Relaxed structures: ZrTiSi2

In ZrTiSi2, every Zr atom was replaced by V, Hf or Ta. Each began in the structure of ZrTiSi2, and the atoms and the lattice relaxed within its symmetry.

ZrTiSi2 (Cmmm), unstable to distortion according to a learned potential, relaxed in r2SCAN (VASP):
{"group": "Cmmm", "cell": {"a": 3.77, "b": 4.548, "c": 7.609}, "sites": [["Si", "4l", 0, 0.5, 0.2651], ["Ti", "2d", 0, 0, 0.5], ["Zr", "2a", 0, 0, 0]]}

ZrTiSi2 (Cmmm), unstable to distortion according to a learned potential, relaxed in PBEsol (GPAW):
{"group": "Cmmm", "cell": {"a": 3.738, "b": 4.443, "c": 7.629}, "sites": [["Si", "4l", 0, 0.5, 0.2645], ["Ti", "2d", 0, 0, 0.5], ["Zr", "2a", 0, 0, 0]]}

ZrTiSi2 (Cmmm), unstable to distortion according to a learned potential, relaxed in LAK (VASP):
{"group": "Cmmm", "cell": {"a": 3.802, "b": 4.64, "c": 7.582}, "sites": [["Si", "4l", 0, 0.5, 0.2657], ["Ti", "2d", 0, 0, 0.5], ["Zr", "2a", 0, 0, 0]]}

VTiSi2 (Cmmm), relaxed in r2SCAN (VASP):
{"group": "Cmmm", "cell": {"a": 3.459, "b": 4.222, "c": 7.443}, "sites": [["Si", "4l", 0, 0.5, 0.2403], ["Ti", "2d", 0, 0, 0.5], ["V", "2a", 0, 0, 0]]}

VTiSi2 (Cmmm), relaxed in LDA (VASP):
{"group": "Cmmm", "cell": {"a": 3.4, "b": 4.177, "c": 7.396}, "sites": [["Si", "4l", 0, 0.5, 0.2406], ["Ti", "2d", 0, 0, 0.5], ["V", "2a", 0, 0, 0]]}

VTiSi2 (Cmmm), relaxed in LAK (VASP):
{"group": "Cmmm", "cell": {"a": 3.48, "b": 4.259, "c": 7.475}, "sites": [["Si", "4l", 0, 0.5, 0.2406], ["Ti", "2d", 0, 0, 0.5], ["V", "2a", 0, 0, 0]]}

HfTiSi2 (Cmmm), unstable to distortion according to a learned potential, relaxed in r2SCAN (VASP) (doubtful):
{"group": "Cmmm", "cell": {"a": 3.75, "b": 4.486, "c": 7.584}, "sites": [["Hf", "2a", 0, 0, 0], ["Si", "4l", 0, 0.5, 0.2619], ["Ti", "2d", 0, 0, 0.5]]}

HfTiSi2 (Cmmm), unstable to distortion according to a learned potential, relaxed in LAK (VASP):
{"group": "Cmmm", "cell": {"a": 3.779, "b": 4.612, "c": 7.53}, "sites": [["Hf", "2a", 0, 0, 0], ["Si", "4l", 0, 0.5, 0.262], ["Ti", "2d", 0, 0, 0.5]]}

TaTiSi2 (Cmmm), relaxed in r2SCAN (VASP) (doubtful):
{"group": "Cmmm", "cell": {"a": 3.561, "b": 4.53, "c": 7.508}, "sites": [["Si", "4l", 0, 0.5, 0.2561], ["Ta", "2a", 0, 0, 0], ["Ti", "2d", 0, 0, 0.5]]}

TaTiSi2 (Cmmm), relaxed in LAK (VASP):
{"group": "Cmmm", "cell": {"a": 3.589, "b": 4.568, "c": 7.542}, "sites": [["Si", "4l", 0, 0.5, 0.2561], ["Ta", "2a", 0, 0, 0], ["Ti", "2d", 0, 0, 0.5]]}

TaTiSi2 (Cmmm), held on the lattice of ZrTiSi2, relaxed in r2SCAN (VASP):
{"group": "Cmmm", "cell": {"a": 3.77, "b": 4.547, "c": 7.61}, "sites": [["Si", "4l", 0, 0.5, 0.2539], ["Ta", "2a", 0, 0, 0], ["Ti", "2d", 0, 0, 0.5]]}

TaTiSi2 (Cmmm), held on the lattice of ZrTiSi2, relaxed in PBEsol (GPAW):
{"group": "Cmmm", "cell": {"a": 3.738, "b": 4.443, "c": 7.631}, "sites": [["Si", "4l", 0, 0.5, 0.255], ["Ta", "2a", 0, 0, 0], ["Ti", "2d", 0, 0, 0.5]]}

TaTiSi2 (Cmmm), held on the lattice of ZrTiSi2, relaxed in LDA (VASP):
{"group": "Cmmm", "cell": {"a": 3.711, "b": 4.419, "c": 7.588}, "sites": [["Si", "4l", 0, 0.5, 0.2558], ["Ta", "2a", 0, 0, 0], ["Ti", "2d", 0, 0, 0.5]]}

TaTiSi2 (Cmmm), held on the lattice of ZrTiSi2, relaxed in LAK (VASP):
{"group": "Cmmm", "cell": {"a": 3.802, "b": 4.64, "c": 7.582}, "sites": [["Si", "4l", 0, 0.5, 0.2542], ["Ta", "2a", 0, 0, 0], ["Ti", "2d", 0, 0, 0.5]]}
